Relaxed structures: MoTiCSi

In MoTiCSi at 3 GPa, every Ti atom was replaced by Zr or Nb. Each began in the structure of MoTiCSi, and the atoms and the lattice relaxed at 3 GPa within its symmetry.

MoZrCSi (R3m), at 3 GPa, relaxed in r2SCAN (VASP):
{"group": "R3m", "cell": {"a": 3.251, "c": 18.772}, "sites": [["C", "3a", 0, 0, 0.2569], ["Mo", "3a", 0, 0, 0.98], ["Si", "3a", 0, 0, 0.7414], ["Zr", "3a", 0, 0, 0.5218]]}

MoZrCSi (R3m), at 3 GPa, relaxed in PBEsol (GPAW):
{"group": "R3m", "cell": {"a": 3.195, "c": 18.958}, "sites": [["C", "3a", 0, 0, 0.2568], ["Mo", "3a", 0, 0, 0.9791], ["Si", "3a", 0, 0, 0.742], ["Zr", "3a", 0, 0, 0.5221]]}

MoNbCSi (R3m), at 3 GPa, relaxed in r2SCAN (VASP) (doubtful):
{"group": "R3m", "cell": {"a": 3.111, "c": 19.241}, "sites": [["C", "3a", 0, 0, 0.2531], ["Mo", "3a", 0, 0, 0.977], ["Nb", "3a", 0, 0, 0.5234], ["Si", "3a", 0, 0, 0.7466]]}

MoNbCSi (R3m), at 3 GPa, relaxed in PBEsol (GPAW):
{"group": "R3m", "cell": {"a": 3.061, "c": 19.449}, "sites": [["C", "3a", 0, 0, 0.2531], ["Mo", "3a", 0, 0, 0.9766], ["Nb", "3a", 0, 0, 0.5234], ["Si", "3a", 0, 0, 0.747]]}
